Relaxed structures: Ca4AuGa3

In Ca4AuGa3, one Au atom in 4 was replaced by Ag, In or Pt. All runs used one cell of 32 atoms, in which the atoms and the lattice relaxed.

Ca4AuGa3 (Pmm2), relaxed in PBEsol:
{"group": "Pmm2", "cell": {"a": 4.035, "b": 4.402, "c": 11.261}, "sites": [["Au", "1b", 0, 0.5, 0.7126], ["Ca", "1a", 0, 0, 0.2945], ["Ca", "1b", 0, 0.5, 0.9995], ["Ca", "1c", 0.5, 0, 0.7947], ["Ca", "1d", 0.5, 0.5, 0.5045], ["Ga", "1a", 0, 0, 0.5825], ["Ga", "1c", 0.5, 0, 0.0804], ["Ga", "1d", 0.5, 0.5, 0.2166]]}

Ca4AuGa3 (Pmm2), relaxed in HSE06:
{"group": "Pmm2", "cell": {"a": 4.136, "b": 4.459, "c": 11.46}, "sites": [["Au", "1b", 0, 0.5, 0.7096], ["Ca", "1a", 0, 0, 0.2929], ["Ca", "1b", 0, 0.5, 0.0015], ["Ca", "1c", 0.5, 0, 0.7956], ["Ca", "1d", 0.5, 0.5, 0.5033], ["Ga", "1a", 0, 0, 0.5853], ["Ga", "1c", 0.5, 0, 0.0806], ["Ga", "1d", 0.5, 0.5, 0.2166]]}

Ag substituting for Au in Ca4AuGa3 (Pmm2), 1 in 4, relaxed in r2SCAN:
{"group": "Fmm2", "cell": {"a": 8.837, "b": 16.561, "c": 22.676}, "sites": [["Ag", "4a", 0, 0, 0.644], ["Au", "4a", 0, 0, 0.1443], ["Au", "8c", 0, 0.2483, 0.6442], ["Ca", "4a", 0, 0, 0.497], ["Ca", "4a", 0, 0, 0.9989], ["Ca", "8b", 0.25, 0.25, 0.3543], ["Ca", "8c", 0, 0.1251, 0.7483], ["Ca", "8c", 0, 0.1255, 0.2479], ["Ca", "8c", 0, 0.2486, 0.4987], ["Ca", "8d", 0.2498, 0, 0.8538], ["Ca", "16e", 0.2451, 0.1266, 0.1028], ["Ga", "8b", 0.25, 0.25, 0.2086], ["Ga", "8c", 0, 0.1252, 0.8919], ["Ga", "8c", 0, 0.1253, 0.3913], ["Ga", "8d", 0.249, 0, 0.2084], ["Ga", "16e", 0.2493, 0.1248, 0.9597]]}

Ag substituting for Au in Ca4AuGa3 (Pmm2), 1 in 4, relaxed in PBEsol:
{"group": "Fmm2", "cell": {"a": 8.819, "b": 16.135, "c": 22.567}, "sites": [["Ag", "4a", 0, 0, 0.6438], ["Au", "4a", 0, 0, 0.1439], ["Au", "8c", 0, 0.248, 0.644], ["Ca", "4a", 0, 0, 0.4983], ["Ca", "4a", 0, 0, 0.9999], ["Ca", "8b", 0.25, 0.25, 0.3529], ["Ca", "8c", 0, 0.1251, 0.7486], ["Ca", "8c", 0, 0.1254, 0.2479], ["Ca", "8c", 0, 0.2487, 0.5001], ["Ca", "8d", 0.2499, 0, 0.8528], ["Ca", "16e", 0.2451, 0.1264, 0.1025], ["Ga", "8b", 0.25, 0.25, 0.2089], ["Ga", "8c", 0, 0.1253, 0.8919], ["Ga", "8c", 0, 0.1254, 0.3914], ["Ga", "8d", 0.2496, 0, 0.2087], ["Ga", "16e", 0.2493, 0.1253, 0.9598]]}

Ag substituting for Au in Ca4AuGa3 (Pmm2), 1 in 4, relaxed in HSE06:
{"group": "Fmm2", "cell": {"a": 8.931, "b": 16.548, "c": 22.982}, "sites": [["Ag", "4a", 0, 0, 0.6443], ["Au", "4a", 0, 0, 0.1456], ["Au", "8c", 0, 0.248, 0.6455], ["Ca", "4a", 0, 0, 0.497], ["Ca", "4a", 0, 0, 0.999], ["Ca", "8b", 0.25, 0.25, 0.3537], ["Ca", "8c", 0, 0.1249, 0.749], ["Ca", "8c", 0, 0.1258, 0.2487], ["Ca", "8c", 0, 0.2486, 0.4991], ["Ca", "8d", 0.25, 0, 0.3535], ["Ca", "16e", 0.2446, 0.1266, 0.1022], ["Ga", "8b", 0.25, 0.25, 0.2076], ["Ga", "8c", 0, 0.125, 0.8919], ["Ga", "8c", 0, 0.1254, 0.3914], ["Ga", "8d", 0.2482, 0, 0.2078], ["Ga", "16e", 0.2492, 0.1252, 0.9596]]}

In substituting for Au in Ca4AuGa3 (Pmm2), 1 in 4, relaxed in r2SCAN:
{"group": "Fmm2", "cell": {"a": 8.818, "b": 16.707, "c": 22.73}, "sites": [["Au", "4a", 0, 0, 0.8556], ["Au", "8c", 0, 0.248, 0.3554], ["Ca", "4a", 0, 0, 0.0014], ["Ca", "4a", 0, 0, 0.505], ["Ca", "8b", 0.25, 0.25, 0.1459], ["Ca", "8c", 0, 0.1253, 0.7524], ["Ca", "8c", 0, 0.1262, 0.2509], ["Ca", "8c", 0, 0.2476, 0.5012], ["Ca", "8d", 0.2492, 0, 0.1455], ["Ca", "16e", 0.2416, 0.1292, 0.897], ["Ga", "8b", 0.25, 0.25, 0.29], ["Ga", "8c", 0, 0.1253, 0.6082], ["Ga", "8c", 0, 0.1261, 0.1078], ["Ga", "8d", 0.2485, 0, 0.7901], ["Ga", "16e", 0.2475, 0.1256, 0.0408], ["In", "4a", 0, 0, 0.3625]]}

In substituting for Au in Ca4AuGa3 (Pmm2), 1 in 4, relaxed in PBEsol:
{"group": "Fmm2", "cell": {"a": 8.852, "b": 16.094, "c": 22.67}, "sites": [["Au", "4a", 0, 0, 0.1439], ["Au", "8c", 0, 0.2455, 0.6446], ["Ca", "4a", 0, 0, 0.4958], ["Ca", "4a", 0, 0, 0.9994], ["Ca", "8b", 0.25, 0.25, 0.3523], ["Ca", "8c", 0, 0.1252, 0.2473], ["Ca", "8c", 0, 0.1259, 0.7501], ["Ca", "8c", 0, 0.2469, 0.5007], ["Ca", "8d", 0.2498, 0, 0.8535], ["Ca", "16e", 0.2388, 0.1282, 0.1024], ["Ga", "8b", 0.25, 0.25, 0.2094], ["Ga", "8c", 0, 0.1263, 0.3913], ["Ga", "8c", 0, 0.1269, 0.8922], ["Ga", "8d", 0.2487, 0, 0.2106], ["Ga", "16e", 0.2477, 0.1263, 0.9596], ["In", "4a", 0, 0, 0.638]]}

In substituting for Au in Ca4AuGa3 (Pmm2), 1 in 4, relaxed in HSE06:
{"group": "Fmm2", "cell": {"a": 8.898, "b": 16.692, "c": 23.029}, "sites": [["Au", "4a", 0, 0, 0.1451], ["Au", "8c", 0, 0.2472, 0.6457], ["Ca", "4a", 0, 0, 0.4958], ["Ca", "4a", 0, 0, 0.9983], ["Ca", "8b", 0.25, 0.25, 0.3537], ["Ca", "8c", 0, 0.1257, 0.2484], ["Ca", "8c", 0, 0.1266, 0.7501], ["Ca", "8c", 0, 0.2476, 0.499], ["Ca", "8d", 0.2493, 0, 0.854], ["Ca", "16e", 0.2409, 0.1291, 0.1021], ["Ga", "8b", 0.25, 0.25, 0.2088], ["Ga", "8c", 0, 0.1249, 0.3919], ["Ga", "8c", 0, 0.1263, 0.8923], ["Ga", "8d", 0.2482, 0, 0.2095], ["Ga", "16e", 0.2477, 0.1256, 0.9591], ["In", "4a", 0, 0, 0.6382]]}

Pt substituting for Au in Ca4AuGa3 (Pmm2), 1 in 4, relaxed in r2SCAN:
{"group": "Fmm2", "cell": {"a": 8.767, "b": 16.673, "c": 22.536}, "sites": [["Au", "4a", 0, 0, 0.1421], ["Au", "8c", 0, 0.2474, 0.1437], ["Ca", "4a", 0, 0, 0.5003], ["Ca", "4a", 0, 0, 0.999], ["Ca", "8b", 0.25, 0.25, 0.3541], ["Ca", "8c", 0, 0.1238, 0.2475], ["Ca", "8c", 0, 0.1252, 0.7466], ["Ca", "8c", 0, 0.2483, 0.9987], ["Ca", "8d", 0.2496, 0, 0.8544], ["Ca", "16e", 0.2424, 0.1242, 0.6031], ["Ga", "8b", 0.25, 0.25, 0.2082], ["Ga", "8c", 0, 0.1246, 0.3917], ["Ga", "8c", 0, 0.1246, 0.8916], ["Ga", "8d", 0.2463, 0, 0.7066], ["Ga", "16e", 0.2489, 0.1249, 0.4598], ["Pt", "4a", 0, 0, 0.6501]]}

Pt substituting for Au in Ca4AuGa3 (Pmm2), 1 in 4, relaxed in PBEsol:
{"group": "Fmm2", "cell": {"a": 8.75, "b": 16.26, "c": 22.415}, "sites": [["Au", "4a", 0, 0, 0.1423], ["Au", "8c", 0, 0.247, 0.1434], ["Ca", "4a", 0, 0, 0.0005], ["Ca", "4a", 0, 0, 0.5017], ["Ca", "8b", 0.25, 0.25, 0.3529], ["Ca", "8c", 0, 0.1237, 0.2477], ["Ca", "8c", 0, 0.1249, 0.7465], ["Ca", "8c", 0, 0.2482, 0.9998], ["Ca", "8d", 0.2496, 0, 0.853], ["Ca", "16e", 0.2422, 0.124, 0.603], ["Ga", "8b", 0.25, 0.25, 0.2087], ["Ga", "8c", 0, 0.1243, 0.8916], ["Ga", "8c", 0, 0.1244, 0.3917], ["Ga", "8d", 0.2469, 0, 0.7071], ["Ga", "16e", 0.2488, 0.1247, 0.4599], ["Pt", "4a", 0, 0, 0.649]]}

Pt substituting for Au in Ca4AuGa3 (Pmm2), 1 in 4, relaxed in HSE06:
{"group": "Fmm2", "cell": {"a": 8.856, "b": 16.659, "c": 22.837}, "sites": [["Au", "4a", 0, 0, 0.1429], ["Au", "8c", 0, 0.2468, 0.1448], ["Ca", "4a", 0, 0, 0.5001], ["Ca", "4a", 0, 0, 0.9993], ["Ca", "8b", 0.25, 0.25, 0.3536], ["Ca", "8c", 0, 0.1235, 0.2483], ["Ca", "8c", 0, 0.1253, 0.7471], ["Ca", "8c", 0, 0.2481, 0.9989], ["Ca", "8d", 0.2495, 0, 0.854], ["Ca", "16e", 0.2414, 0.1241, 0.6025], ["Ga", "8b", 0.25, 0.25, 0.2072], ["Ga", "8c", 0, 0.1245, 0.8917], ["Ga", "8c", 0, 0.1246, 0.3917], ["Ga", "8d", 0.2456, 0, 0.7059], ["Ga", "16e", 0.2488, 0.1249, 0.4598], ["Pt", "4a", 0, 0, 0.6516]]}
